Relaxed structures from a DFT study of W on Ba's site in BaTiO3 (P4mm)

They can include metastable forms and reference structures, such as a clean host or a free molecule. Learned potentials proposed many of the starting structures, and made any amorphous part.

A periodic cell (Ba25O78Ti26W, charge +4), relaxed in r2SCAN:
130
Lattice="11.9159 3.972 0 0 11.9159 -4.1134 3.972 0 12.3402" pbc="T T T"
Ti 5.901 9.951 -2.167
Ti 9.89 10.029 -2.188
Ti 1.883 9.996 -2.148
O 9.965 11.917 -2.101
O 8.104 13.912 -2.14
O 1.99 7.89 -1.987
O 4.015 9.919 -2.006
O 7.975 9.914 -2.027
O 11.922 9.898 -2.011
O 2.008 11.92 -1.989
O 5.99 11.916 -2.023
O 11.956 13.851 -1.865
Ti 9.972 14.058 -1.921
Ba 3.976 11.897 -0.051
Ba 7.947 11.911 -0.063
Ba 3.945 3.959 -0.017
Ba 7.939 3.967 0.013
Ba 3.957 7.93 -0.047
Ba 7.929 7.945 -0.035
Ba 11.879 7.891 0
Ba 11.92 11.882 -0.006
O 5.959 1.986 0.084
O 1.948 2.053 0.147
O 10.604 5.251 0.125
O 1.976 5.912 0.099
O 5.968 5.945 0.074
O 1.998 9.925 0.108
O 5.977 9.896 0.08
O 9.916 9.929 0.096
O 9.913 13.873 0.059
Ti 5.883 1.985 1.931
Ti 1.966 5.892 1.942
Ti 5.935 5.934 1.922
Ti 2.013 9.853 1.93
Ti 5.981 9.89 1.904
Ti 9.921 9.922 1.924
Ti 1.871 1.938 1.958
O 8.035 5.938 1.999
O 9.935 7.88 2.012
O 5.957 11.919 2.047
Ti 9.941 13.905 1.971
O 4.026 1.99 2.09
O 1.997 4.004 2.13
O 6.003 3.978 2.084
O 4.009 5.955 2.077
O 1.977 7.943 2.075
O 5.98 7.942 2.101
O 3.967 9.91 2.074
O 7.926 9.91 2.098
O 11.895 9.911 2.094
O 9.898 11.9 2.09
O 11.857 13.89 2.083
O 11.949 6.01 2.247
Ti 9.946 5.944 2.292
O 9.933 3.978 2.359
Ba 3.985 11.897 3.928
Ba 4.003 7.902 4.041
Ba 11.866 11.857 4.033
Ba 3.973 3.958 4.06
Ba 7.904 3.983 4.14
Ba 7.917 7.969 4.11
Ba 11.923 7.973 4.128
Ba 7.944 11.897 4.057
O 13.856 13.839 4.122
O 2.004 1.988 4.225
O 5.99 1.986 4.186
Ba 11.965 3.981 4.173
O 5.968 5.957 4.231
O 9.888 6.009 4.161
O 9.887 9.907 4.245
O 13.904 9.955 4.23
O 9.912 13.891 4.235
O 5.902 10.026 4.321
Ti 13.816 13.736 5.906
Ti 5.982 1.935 6.018
Ti 13.942 5.921 6.049
Ti 5.967 5.897 6.079
Ti 13.948 9.856 6.069
Ti 9.964 9.973 6.089
Ti 9.889 13.905 6.086
O 3.97 1.999 6.191
O 7.918 1.984 6.215
O 5.938 3.979 6.229
O 9.893 3.961 6.192
O 13.884 3.997 6.215
O 3.948 5.971 6.219
O 7.9 5.974 6.229
Ti 9.936 5.997 6.214
O 11.843 5.98 6.192
O 9.858 7.943 6.239
O 5.879 7.998 6.224
O 13.884 7.972 6.199
Ti 5.951 9.851 6.154
O 11.865 9.947 6.214
O 3.832 10.086 6.234
O 9.925 11.923 6.223
O 13.896 11.944 6.25
O 7.817 10.047 6.261
O 11.962 13.936 6.251
O 5.356 11.902 6.796
Ba 7.903 3.95 8.204
Ba 3.992 3.988 8.172
Ba 11.87 3.959 8.162
O 13.857 6.008 8.219
Ba 3.937 7.995 8.223
Ba 7.904 7.96 8.23
Ba 11.866 8.003 8.178
Ba 11.879 11.918 8.219
O 9.923 5.93 8.276
O 5.935 5.96 8.342
O 9.914 9.946 8.325
O 13.898 9.917 8.316
Ba 7.867 11.911 8.25
O 5.917 1.86 8.441
O 5.91 9.857 8.386
O 14.527 14.552 8.36
Ti 13.817 6.099 10.005
O 14.009 3.958 10.201
Ti 5.872 6.028 10.191
Ti 9.844 5.962 10.195
O 3.851 1.791 10.329
Ti 5.939 2.047 10.264
O 5.887 3.881 10.327
O 9.904 3.926 10.325
O 7.971 5.908 10.313
O 9.949 7.88 10.299
O 13.919 7.889 10.347
O 7.867 1.877 10.362
O 11.987 5.879 10.361
W 15.413 3.953 11.447

A periodic cell (Ba11O36Ti12W, charge +4), relaxed in r2SCAN:
60
Lattice="-3.972 -7.944 -4.1134 3.972 -7.944 4.1134 -7.944 3.972 4.1134" pbc="T T T"
W -3.557 -8.33 -3.622
O -5.202 -7.905 -2.757
Ti -5.818 -5.774 -2.287
O -2.232 -7.979 -2.02
O -3.985 -5.739 -1.912
Ti -2.007 -5.859 -1.796
Ba -3.955 -11.844 -0.085
O -1.977 -13.688 0.02
O -5.927 -9.782 -0.013
Ba -3.984 -7.911 0.012
O -1.977 -5.939 0.025
Ba -4.059 -3.952 0.038
Ba -7.935 -3.926 0.007
O -1.996 -9.908 0.077
O -5.997 -6.018 0.115
O -2.168 -2.122 0.061
O -5.957 -1.9 0.114
O -9.93 -5.669 0.161
Ti -6.037 -9.981 1.804
O -5.819 -11.85 1.864
Ti -5.9 -6.028 1.937
Ti -2.048 -2.079 1.879
O 0.06 -1.948 1.863
Ti -2.08 -9.864 2.026
O -8.019 -2.019 2.015
Ti -6.003 -2.01 1.992
O -2.025 -11.865 2.099
O -3.969 -9.859 2.14
O -0.006 -9.913 2.094
Ti 1.826 -9.806 2.118
O -9.878 -7.868 2.07
O -1.98 -7.907 2.091
O 1.838 -7.844 2.101
O -3.999 -5.94 2.086
O -0.094 -5.873 2.115
O -5.937 -3.865 2.094
O -2.03 -3.908 2.108
O -3.941 -1.787 2.116
O -9.844 -0.019 2.079
O -6.11 0.227 2.137
O -3.931 1.932 2.066
O -5.967 -7.938 2.172
Ti -9.774 -6.022 2.21
Ti -1.947 -5.971 2.164
O -7.92 -5.883 2.181
O -6.72 -10.733 4.144
Ba -7.825 -7.946 4.122
Ba -3.987 -7.916 4.134
Ba 0.025 -7.893 4.117
Ba -7.912 -3.934 4.134
Ba -4.023 -3.947 4.098
Ba -7.904 0.031 4.138
Ba -4.037 0.047 4.113
O -2.048 -5.936 4.175
O -6.014 -1.934 4.199
O -5.822 -5.914 4.413
O -3.979 -1.943 6.031
Ti -1.799 -5.88 6.118
Ti -5.883 -2.008 6.097
O -4.002 -5.164 7.123

A periodic cell (Ba11O36Ti12W, charge +2, atomic moments summing to 1.8 μB), relaxed in r2SCAN:
60
Lattice="-3.972 -7.944 -4.1134 3.972 -7.944 4.1134 -7.944 3.972 4.1134" pbc="T T T"
Ti -5.885 -6.043 -2.205
O -5.992 -7.882 -2.076
Ti -1.972 -9.922 -2.026
O -1.941 -7.886 -1.989
O -7.961 -5.915 -1.989
O -3.948 -5.916 -2.012
O -1.982 -3.966 -2.048
W -0.234 -0.996 -0.215
O -2.064 -9.914 -0.059
O -5.925 -9.895 -0.036
Ba -3.995 -7.942 -0.044
Ba -7.982 -4.008 -0.043
Ba -3.95 -3.985 -0.022
O -5.963 -1.983 0.042
O -2.002 -13.788 0.103
O -1.977 -5.968 0.141
O -5.939 -5.938 0.091
O -1.9 -2.005 0.061
O -0.064 -1.728 1.73
Ti -5.897 -5.995 1.925
Ti -10.007 -2.08 1.88
Ti -6.014 -2.059 1.896
Ti -2.079 -9.971 2.009
Ti -1.995 -6.039 1.979
O -8.046 -5.945 1.994
O 1.915 -3.932 2.049
O -6.016 -11.849 2.053
O -1.95 -11.825 2.082
Ti -6.06 -10.015 2.127
O -3.946 -9.909 2.066
O -7.888 -9.788 2.054
O 0.038 -9.847 2.069
O -5.942 -7.861 2.108
O -1.991 -7.928 2.092
O 0.073 -6.07 2.14
O -3.961 -5.922 2.097
O -1.901 -3.954 2.129
O -5.965 -3.943 2.082
O -7.913 -1.98 2.056
O -3.943 -2.011 2.063
O -5.914 -0.006 2.147
Ti -2.064 -2.067 2.186
O 2.436 -7.982 2.553
O -5.941 -9.916 4.129
Ba 0.037 -7.983 4.106
Ba -7.961 -7.942 4.087
Ba -3.98 -7.943 4.089
Ba -7.96 -3.988 4.069
Ba -3.981 -4.003 4.146
Ba -0.022 -4.005 4.141
Ba -7.925 -0.188 4.117
Ba -3.974 -0.015 4.112
O -6.265 2.232 4.092
O -1.999 -5.988 4.241
O -5.952 -5.888 4.242
O -5.932 -2.11 4.344
Ti -6.048 -6.065 6.074
Ti -1.891 -6.056 6.085
Ti -5.936 -1.993 6.186
O -3.94 -5.981 6.328

A periodic cell (Ba11O36Ti12W, charge +2, atomic moments summing to 1.9 μB), relaxed in r2SCAN:
60
Lattice="-3.972 -7.944 -4.1134 3.972 -7.944 4.1134 -7.944 3.972 4.1134" pbc="T T T"
O -3.977 -6.409 -2.502
Ti -6.027 -5.965 -2.137
O -2.107 -4.102 -2.027
Ba -3.974 -7.999 -0.109
O -1.875 -14.018 0.018
O -5.886 -6.004 0.003
O -2.071 -6.02 0.019
Ba -7.99 -4.003 -0.036
Ba -3.983 -3.956 -0.028
Ba -0.032 -4.021 -0.021
O -5.963 -10.024 0.146
O -1.993 -9.954 0.147
O -2.015 -2.071 0.087
O -5.98 -2.013 0.088
Ti -5.993 -5.951 1.869
Ti -10.01 -5.911 1.873
Ti -2.079 -5.939 1.904
Ti -5.9 -2.021 1.929
Ti -1.943 -1.937 1.893
Ti -5.873 -9.872 1.967
Ti -1.94 -9.87 1.978
O -7.875 -6.035 2.036
Ti 1.88 -5.883 1.964
Ti -9.892 -2 1.966
O -8.021 -2.012 2.029
O -3.928 -13.859 2.061
O -1.864 -12.041 2.07
O -4.002 -10.07 2.113
O 0.02 -9.843 2.137
O -5.893 -7.971 2.082
O -2.049 -7.994 2.112
O 0.009 -6.094 2.087
O -3.963 -5.976 2.087
O -9.847 -4.08 2.102
O -1.958 -4.074 2.077
O -5.985 -4.022 2.051
O 1.925 -4.025 2.103
O -4.013 -2.07 2.074
O -0.009 -2.023 2.084
O -2.096 -0.103 2.125
O -5.939 -0.048 2.12
O -7.956 -9.831 2.205
W -7.943 -11.054 3.752
Ba -7.952 -3.999 4.039
O -6.09 -10.024 4.131
Ba -3.993 -7.94 4.092
Ba -0.021 -7.927 4.117
Ba -7.923 -7.81 4.105
Ba -3.974 -3.984 4.09
Ba -0.009 -3.995 4.066
Ba -3.992 -0.051 4.087
O -5.968 -2.073 4.239
O -5.932 1.89 4.181
O -2.015 -5.912 4.34
O -5.947 -5.877 4.351
O -3.998 -6.203 6.227
Ti -2.136 -6.018 6.175
Ti -5.894 -5.891 6.19
O -5.499 -3.982 6.56
O -2.471 -3.96 6.566

A periodic cell (Ba11O36Ti12W, charge +3, atomic moments summing to 0.9 μB), relaxed in r2SCAN:
60
Lattice="-3.972 -7.944 -4.1134 3.972 -7.944 4.1134 -7.944 3.972 4.1134" pbc="T T T"
Ti -5.865 -6.035 -2.162
O -1.953 -7.923 -1.964
O -7.989 -5.913 -1.967
O -3.954 -5.917 -1.999
O -1.962 -3.937 -1.975
O -5.965 -7.893 -1.861
O -3.921 -9.936 -1.81
Ba -0.065 -11.97 -0.036
Ba -3.971 -7.923 0.011
Ba -7.977 -3.983 -0.013
Ba -3.989 -3.993 0.004
O -2.02 -13.957 0.14
O -1.983 -5.964 0.116
O -5.953 -5.945 0.132
O -5.974 -1.979 0.102
O -1.409 -1.475 0.081
O -6.036 -9.98 0.195
O -1.955 -9.923 0.162
Ti -2.042 -6.014 1.941
Ti -6.06 -5.919 1.948
Ti -10.045 -5.841 1.93
Ti -9.991 -2.048 1.924
Ti -6.02 -2.004 1.926
Ti -1.993 -9.991 1.972
Ti -5.908 -9.864 2.027
O -7.961 -5.948 2.046
Ti 1.891 -5.864 1.972
O -1.922 -3.859 1.992
O -3.839 -1.943 1.964
Ti -1.9 -1.906 1.977
O -1.977 -11.887 2.116
O -4.036 -9.989 2.109
O 0.039 -9.912 2.148
O -9.878 -7.986 2.09
O -6.052 -8.013 2.115
O -1.986 -7.926 2.129
O -3.947 -5.963 2.109
O 0.05 -6 2.091
O -5.952 -3.963 2.095
O -7.896 -1.975 2.113
O -5.964 0.023 2.105
Ba -3.945 -3.948 3.912
Ba 0.038 -7.962 4.088
Ba -3.961 -7.939 4.075
Ba -7.963 -3.955 4.079
Ba 0.009 -3.981 4.089
Ba -7.962 -0.006 4.089
Ba -3.988 0.009 4.083
O -5.914 -9.898 4.245
O -6.004 -5.988 4.164
O -1.96 -5.904 4.239
O -6.205 2.099 4.209
O -5.869 -2.007 4.259
Ti -6.077 -6.087 5.961
Ti -1.867 -6.055 6.06
O -4.003 -5.863 6.206
O -5.795 -4.041 6.282
O -2.298 -4.047 6.464
O -4.023 -2.372 6.587
W -4.11 -4.229 7.219

A periodic cell (Ba11O36Ti12W, charge +3, atomic moments summing to 0.9 μB), relaxed in r2SCAN:
60
Lattice="-3.972 -7.944 -4.1134 3.972 -7.944 4.1134 -7.944 3.972 4.1134" pbc="T T T"
Ti -5.869 -6.17 -2.045
O -1.947 -3.949 -1.972
O -3.945 -5.958 -1.896
O -3.912 -10.024 -1.828
O -5.931 -7.959 -1.767
O -1.908 -7.949 -1.806
Ti -2.06 -9.848 -1.732
Ba -0.015 -12.091 -0.005
Ba 0.006 -7.949 0.04
Ba -8.03 -4.042 0.003
Ba -3.983 -4.017 0.033
Ba -0.03 -3.885 -0.012
O -5.992 -2.026 0.031
O -6.019 -9.967 0.121
O -1.937 -9.986 0.073
Ba -3.992 -7.979 0.098
O -5.977 -5.968 0.099
O -1.943 -5.933 0.129
O -10.958 -4.78 0.125
O -1.726 -1.618 0.142
Ti -2.057 -6.052 1.947
O -5.791 -11.951 1.972
O -1.995 -11.939 2.049
Ti -5.943 -10.087 1.98
Ti -6.072 -6.085 1.956
O -8.011 -5.98 1.987
Ti -9.982 -2.081 1.988
Ti -6.049 -2.087 2.003
O -3.924 -1.953 2.036
O -0.002 -9.983 2.128
O -3.967 -9.943 2.102
O -9.844 -8.025 2.092
O -6.058 -7.986 2.091
O 1.98 -8.013 2.087
O -1.965 -7.942 2.091
O -3.976 -5.991 2.088
O 0.081 -5.974 2.126
O -5.978 -3.939 2.095
O -1.974 -3.9 2.05
O -7.901 -1.981 2.118
Ti -1.986 -2.014 2.085
O -3.976 1.917 2.067
Ti -2.016 -10.07 2.16
O -6.041 0.131 2.156
Ba -4.003 -4.002 4.006
Ba -4.016 -8.006 4.085
Ba -0.026 -8.012 4.104
O -6.032 -6.031 4.14
O -1.998 -5.982 4.121
Ba 0.031 -4.04 4.105
Ba -4.011 -0.041 4.081
O -5.926 -1.997 4.174
O -5.923 -9.965 4.284
O 2.308 -6.501 4.252
Ti -1.951 -5.964 5.907
Ti -6.066 -6.083 5.962
Ti -6.031 -1.956 6.007
O -4.037 -5.712 6.229
O -3.95 -2.432 6.425
W -4.466 -4.131 7.6

A periodic cell (Ba11O36Ti12W, charge +4), relaxed in r2SCAN:
60
Lattice="-3.972 -7.944 -4.1134 3.972 -7.944 4.1134 -7.944 3.972 4.1134" pbc="T T T"
Ti -5.842 -6.061 -2.165
O -8.008 -5.926 -1.98
O -3.971 -5.914 -1.992
O -1.95 -3.908 -1.971
O -5.999 -7.909 -1.895
Ti -2.007 -9.758 -1.824
O -1.937 -7.897 -1.813
O -3.986 -9.946 -1.74
Ba -0.043 -12.004 -0.011
Ba -4.007 -7.888 0.036
Ba -8.017 -3.998 -0.01
Ba -3.975 -3.994 -0.01
O -2.051 -13.916 0.142
O -1.955 -9.92 0.071
O -5.99 -5.945 0.118
O -1.975 -5.91 0.128
O -1.422 -1.523 0.088
O -6.09 -9.943 0.198
O -10.744 -5.172 0.218
Ti -2.006 -6.031 1.938
Ti -5.993 -5.922 1.929
Ti -5.945 -2.003 1.877
Ti -2.022 -10.003 2.044
Ti -5.93 -9.89 2.018
O -8.08 -5.945 1.991
Ti 1.909 -5.894 2.038
O -1.974 -3.831 1.987
Ti -9.905 -2.012 1.961
O -4.019 -1.939 1.968
Ti -1.807 -1.924 1.984
O -2.001 -11.845 2.1
O -4.039 -9.97 2.076
O 0.003 -9.909 2.117
O -9.891 -7.994 2.09
O -6.099 -8.015 2.119
O -2.009 -7.921 2.068
O -4.026 -5.966 2.088
O 0.044 -6.001 2.085
O -6.002 -3.961 2.053
O -7.922 -1.955 2.13
O -6.016 0.067 2.109
O -7.922 -10.457 2.63
Ba -3.962 -3.932 3.887
O -2.032 -9.906 4.132
Ba -3.995 -7.952 4.062
Ba 0.09 -7.993 4.074
O -6.044 -5.972 4.143
O -1.931 -5.962 4.081
Ba -0.002 -3.982 4.108
Ba -7.903 -3.899 4.106
Ba -7.92 -0.002 4.115
Ba -3.998 -0.001 4.067
O -5.881 -9.925 4.274
O -5.838 -2.029 4.333
Ti -6.111 -6.053 5.938
Ti -1.84 -6.05 5.864
O -3.969 -5.843 6.095
O -2.222 -4.1 6.244
O -5.758 -4.091 6.318
W -3.975 -4.389 7.277

A periodic cell (Ba11O36Ti12W, charge +4), relaxed in HSE06:
60
Lattice="-3.972 -7.944 -4.1134 3.972 -7.944 4.1134 -7.944 3.972 4.1134" pbc="T T T"
O -1.952 -11.988 -1.986
O -1.949 -3.918 -1.992
O -3.904 -9.968 -1.885
Ti -5.714 -5.97 -1.819
O -3.887 -5.92 -1.777
O -5.938 -7.961 -1.699
Ba -0.057 -12.017 -0.059
Ba -0.072 -3.875 -0.07
Ba -7.996 -4.009 -0.033
Ba -3.944 -3.923 0.037
Ba -3.894 -7.974 0.075
O -1.895 -5.988 0.134
O -5.925 -5.935 0.065
O -5.95 -2.036 0.101
O -1.544 -1.41 0.102
O -1.164 -14.739 0.241
O -5.962 -10.085 0.241
O -1.946 -9.967 0.187
O -9.951 -6.052 0.151
Ti -10.048 -5.891 1.905
Ti -2.014 -5.851 1.906
Ti -9.956 -2.09 1.923
Ti -6.092 -2.003 1.902
O -1.945 -12.124 1.994
Ti -5.901 -9.87 2.012
Ti -1.946 -9.879 1.97
Ti -6.045 -5.91 2.001
O -1.907 -4.002 1.992
O -3.772 -1.944 1.96
Ti -1.91 -1.75 1.957
O -6.026 0.035 2.041
O 0.049 -9.934 2.141
O -1.978 -8.058 2.141
O -6.002 -8.033 2.075
O -7.855 -5.975 2.07
O -3.907 -5.981 2.072
O -9.869 -3.987 2.105
O -5.943 -3.987 2.084
O -7.917 -1.998 2.053
O -4.073 2.008 2.093
O -4.039 -10.066 2.153
O 0.09 -6.027 2.16
O -6.516 -11.895 2.658
Ba -3.919 -3.932 3.875
Ba -3.946 -7.941 4.031
Ba -0.014 -7.916 4.106
O -5.974 -6.028 4.121
Ba -7.985 -3.987 4.061
Ba 0.008 -3.972 4.085
O -5.986 -1.92 4.065
Ba -3.969 -0.002 4.078
O -5.981 -9.847 4.295
O -2.042 -5.833 4.333
Ti -6.078 -1.836 5.833
Ti -6.053 -6.126 5.917
Ti -1.925 -6.054 6.113
O -5.859 -3.956 6.096
O -4.137 -2.232 6.237
O -4.13 -5.74 6.317
W -4.398 -3.958 7.251

A periodic cell (Ba11O36Ti12W, charge +3, net moment 1 μB), relaxed in HSE06:
60
Lattice="-3.972 -7.944 -4.1134 3.972 -7.944 4.1134 -7.944 3.972 4.1134" pbc="T T T"
Ti -5.81 -6.024 -2.201
O -5.98 -7.936 -1.977
O -8.032 -5.954 -1.965
O -3.968 -5.907 -1.98
O -4.01 -9.999 -1.804
Ti -2.003 -9.765 -1.814
O -1.942 -7.9 -1.793
Ba -7.975 -3.999 -0.051
O -1.957 -9.943 0.031
Ba -3.984 -7.882 0.001
Ba -3.934 -3.968 -0.042
O -5.984 -1.971 0.042
O -5.982 -5.966 0.136
O -1.958 -5.924 0.15
O -2.024 -13.846 0.161
O -6.061 -9.897 0.175
O -10.754 -5.139 0.198
O -1.861 -2.017 0.16
Ti -5.916 -9.825 1.94
Ti -5.949 -5.913 1.906
Ti -1.965 -5.933 1.932
Ti -9.887 -2.036 1.93
Ti -5.941 -2.017 1.861
Ti -1.846 -1.916 1.931
Ti -2.008 -9.934 2.037
O -8.107 -5.937 1.974
O -5.999 -3.979 2.045
O -4.048 -1.985 2.034
O -1.976 -11.84 2.108
O -4.004 -9.947 2.069
O 0.049 -9.895 2.101
O -6.059 -7.977 2.125
O -1.999 -8.014 2.059
O 0.084 -6.05 2.094
O -4.032 -5.984 2.081
O -1.967 -4.044 2.123
O -7.92 -1.976 2.115
O -9.879 0.034 2.084
O -5.994 0.027 2.124
O -7.858 -10.262 2.425
Ba -3.974 -3.947 3.878
Ba -3.993 -7.953 4.045
Ba -3.98 -0.011 4.049
Ba -7.95 -8 4.098
Ba 0.14 -8.003 4.055
O -1.913 -6.062 4.098
Ba 0.005 -3.982 4.11
Ba -7.901 -3.911 4.114
Ba -7.923 0.016 4.098
O -5.999 -5.925 4.224
O -5.894 -9.994 4.277
O -5.85 -2.065 4.347
Ti -1.853 -6.112 5.849
Ti -6.045 -6.058 6.014
O -3.915 -5.865 6.131
O -2.111 -4.037 6.135
Ti -5.991 -1.906 6.125
O -5.92 -0.051 6.174
O -5.622 -4.079 6.489
W -3.733 -4.241 7.175

A periodic cell (Ba11O36Ti12W, charge +2, net moment 2 μB), relaxed in HSE06:
60
Lattice="-3.972 -7.944 -4.1134 3.972 -7.944 4.1134 -7.944 3.972 4.1134" pbc="T T T"
Ti -5.874 -6.059 -2.173
O -1.937 -7.927 -1.955
O -8.002 -5.905 -1.972
O -3.959 -5.911 -1.969
O -1.967 -3.929 -1.963
O -5.954 -7.878 -1.862
O -3.903 -9.922 -1.836
Ba -0.056 -11.98 -0.038
Ba -3.989 -7.947 0.01
Ba -0.023 -7.938 -0.019
Ba -7.998 -3.987 -0.027
Ba -4.006 -4.001 0.001
O -1.984 -5.971 0.129
O -5.979 -1.98 0.128
O -1.534 -1.569 0.066
O -2.02 -13.948 0.177
O -6.029 -9.99 0.242
O -1.96 -9.933 0.195
O -10.047 -5.945 0.151
O -5.955 -5.948 0.175
Ti -2.046 -6.04 1.932
Ti -10.05 -5.854 1.924
Ti -10.022 -2.059 1.932
Ti -6.06 -1.993 1.925
O -3.804 -1.927 1.949
Ti -1.925 -1.924 1.882
Ti -2 -10.024 1.972
Ti -5.928 -9.882 2.018
Ti -6.08 -5.912 1.963
O -1.908 -3.832 1.974
O -1.976 -11.873 2.131
O -4.03 -9.991 2.133
O -9.862 -7.999 2.111
O -6.037 -8.023 2.135
O -1.987 -7.908 2.131
O 0.07 -5.978 2.079
O -7.919 -5.94 2.089
O -3.91 -5.949 2.121
O -5.935 -3.961 2.11
O -7.882 -1.982 2.123
O -5.962 0.033 2.088
O 0.038 -9.916 2.158
Ba -3.93 -3.933 3.916
Ba 0.022 -7.951 4.06
Ba -3.972 -7.938 4.069
Ba 0.008 -3.97 4.054
Ba -7.965 0.001 4.066
Ba -3.975 0.013 4.061
O -5.994 -5.992 4.201
O -1.945 -5.894 4.236
O -5.873 -1.975 4.225
O -5.915 -9.89 4.295
Ti -6.063 -6.078 5.989
Ti -1.882 -6.031 6.034
Ti -6.035 -1.893 6.029
O -3.989 -5.871 6.201
O -5.841 -3.995 6.234
O -2.28 -4.051 6.462
O -4.026 -2.313 6.502
W -4.151 -4.197 7.22

A periodic cell (Ba11O36Ti12W, charge +4), relaxed in DD-RSH-CAM:
60
Lattice="-3.972 -7.944 -4.1134 3.972 -7.944 4.1134 -7.944 3.972 4.1134" pbc="T T T"
O -1.953 -3.908 -2.011
O -3.898 -9.965 -1.895
Ti -5.677 -5.985 -1.804
O -3.866 -5.923 -1.768
O -5.921 -7.954 -1.699
Ba -0.068 -12.017 -0.066
Ba -0.086 -3.873 -0.08
Ba -7.99 -4.016 -0.039
Ba -3.94 -3.914 0.049
Ba -3.889 -7.982 0.083
O -9.965 -6.047 0.146
O -1.89 -5.991 0.132
O -5.911 -5.937 0.069
O -5.946 -2.034 0.115
O -1.562 -1.406 0.101
O -1.951 -9.975 0.211
O -1.13 -14.756 0.25
O -5.96 -10.088 0.282
Ti -10.049 -5.888 1.893
Ti -2.01 -5.85 1.896
Ti -9.948 -2.095 1.921
Ti -6.11 -2.002 1.911
Ti -1.889 -1.732 1.93
O -1.942 -12.151 1.997
Ti -5.885 -9.865 2.038
Ti -1.936 -9.879 1.987
Ti -6.043 -5.91 2.001
O -1.898 -4.019 1.991
O -7.923 -2.003 2.047
O -3.732 -1.938 1.962
O -6.039 0.023 2.046
O 0.048 -9.938 2.134
O -1.968 -8.067 2.139
O -5.997 -8.031 2.086
O -7.848 -5.975 2.058
O -3.894 -5.977 2.068
O 0.088 -6.024 2.146
O -9.87 -3.991 2.096
O -5.944 -3.986 2.08
O 2.009 -4.042 2.104
O -4.111 2.004 2.114
O -4.033 -10.061 2.166
O -6.542 -11.879 2.648
Ba -3.904 -3.926 3.865
Ba -3.941 -7.931 4.026
O -5.994 -1.924 4.049
Ba -0.023 -7.911 4.111
O -5.978 -6.017 4.108
Ba -7.991 -3.995 4.053
Ba 0.004 -3.972 4.089
Ba -3.96 -0.006 4.075
O -5.982 -9.85 4.299
O -2.051 -5.837 4.356
Ti -6.089 -1.831 5.811
Ti -6.057 -6.123 5.897
Ti -1.937 -6.066 6.129
O -5.874 -3.947 6.103
O -4.173 -2.23 6.235
O -4.161 -5.726 6.325
W -4.407 -3.943 7.24

A periodic cell (Ba11O36Ti12W, charge +3, net moment 1 μB), relaxed in DD-RSH-CAM:
60
Lattice="-3.972 -7.944 -4.1134 3.972 -7.944 4.1134 -7.944 3.972 4.1134" pbc="T T T"
Ti -5.792 -6.028 -2.2
O -5.974 -7.936 -1.97
O -3.98 -5.903 -1.981
O -4.01 -10 -1.795
Ti -1.996 -9.714 -1.796
O -1.941 -7.885 -1.767
Ba -7.974 -4.001 -0.066
Ba -3.945 -11.925 0.008
O -1.956 -9.932 0.041
Ba -3.973 -7.861 0.013
Ba -3.919 -3.964 -0.044
O -5.989 -1.981 0.028
O -5.987 -5.965 0.135
O -2.014 -13.867 0.16
O -6.062 -9.899 0.169
O -1.946 -5.913 0.168
O -10.794 -5.082 0.236
O -1.871 -2.033 0.199
Ti -5.936 -2.007 1.841
Ti -5.92 -9.82 1.931
Ti -5.923 -5.896 1.9
Ti -1.92 -5.915 1.945
Ti -9.856 -2.01 1.93
Ti -2.015 -9.927 2.035
O -8.15 -5.936 1.959
Ti 1.958 -5.874 2.028
O -6.014 -3.986 2.037
O -4.094 -1.985 2.039
Ti -1.816 -1.909 1.956
O -1.977 -11.84 2.099
O -4.01 -9.948 2.06
O 0.066 -9.9 2.096
O -6.063 -7.989 2.11
O -1.998 -8.029 2.06
O 0.072 -6.053 2.104
O -4.055 -5.979 2.076
O -1.96 -4.053 2.142
O -7.936 -1.974 2.111
O -9.875 0.028 2.083
O -6.007 0.013 2.093
O -4.089 1.976 2.136
O -7.851 -10.273 2.405
Ba -3.984 -3.935 3.869
Ba -3.998 -7.957 4.023
Ba -3.981 -0.008 4.048
Ba -7.954 -7.998 4.09
Ba 0.156 -8.015 4.061
O -1.922 -6.069 4.076
Ba -7.894 -3.9 4.117
Ba -7.923 0.022 4.097
O -5.995 -5.934 4.224
O -5.891 -9.982 4.287
O -5.86 -2.067 4.369
Ti -1.863 -6.124 5.816
Ti -6.045 -6.057 6.004
O -3.896 -5.879 6.141
O -2.116 -4.058 6.122
O -5.923 -0.087 6.193
O -5.615 -4.117 6.481
W -3.725 -4.249 7.167

A periodic cell (Ba11O36Ti12W, charge +2, net moment 2 μB), relaxed in DD-RSH-CAM:
60
Lattice="-3.972 -7.944 -4.1134 3.972 -7.944 4.1134 -7.944 3.972 4.1134" pbc="T T T"
Ti -5.866 -6.053 -2.17
O -1.93 -11.976 -1.997
O -1.942 -7.927 -1.971
O -7.999 -5.914 -1.979
O -3.952 -5.916 -1.976
O -1.969 -3.928 -1.976
O -3.903 -9.917 -1.864
O -5.944 -7.877 -1.872
Ba -0.058 -11.971 -0.051
Ba -3.987 -7.95 0.011
Ba -7.993 -3.995 -0.035
Ba -3.999 -3.999 0.01
O -1.982 -5.976 0.13
O -5.979 -1.983 0.135
O -1.559 -1.575 0.061
O -2.007 -13.96 0.191
O -1.971 -9.932 0.21
O -10.021 -5.967 0.167
O -5.952 -5.951 0.193
O -6.016 -9.99 0.278
Ti -2.041 -6.04 1.92
Ti -10.038 -5.856 1.921
Ti -10.021 -2.063 1.93
Ti -6.061 -1.992 1.921
Ti -1.92 -1.914 1.863
Ti -2.004 -10.023 1.978
Ti -5.924 -9.877 2.041
Ti -6.075 -5.911 1.971
O -1.904 -3.823 1.976
O -3.799 -1.922 1.959
O -1.971 -11.875 2.128
O -4.026 -9.99 2.146
O 0.036 -9.917 2.149
O -6.029 -8.019 2.142
O -1.982 -7.902 2.128
O 0.065 -5.98 2.081
O -7.914 -5.936 2.099
O -3.899 -5.944 2.118
O -5.938 -3.958 2.108
O -7.88 -1.979 2.111
O -5.971 0.027 2.083
Ba -3.927 -3.926 3.914
Ba 0.005 -3.968 4.05
Ba 0.012 -7.955 4.06
Ba -3.972 -7.931 4.06
Ba -7.969 -3.968 4.085
Ba -7.972 0.003 4.06
Ba -3.97 0.01 4.064
O -5.994 -5.991 4.201
O -5.89 -1.969 4.233
O -5.927 -9.896 4.301
O -1.948 -5.895 4.253
Ti -6.066 -6.078 5.978
Ti -1.881 -6.033 6.042
Ti -6.039 -1.893 6.028
O -3.996 -5.873 6.208
O -5.854 -3.995 6.224
O -2.288 -4.056 6.469
O -4.033 -2.307 6.484
W -4.166 -4.188 7.214
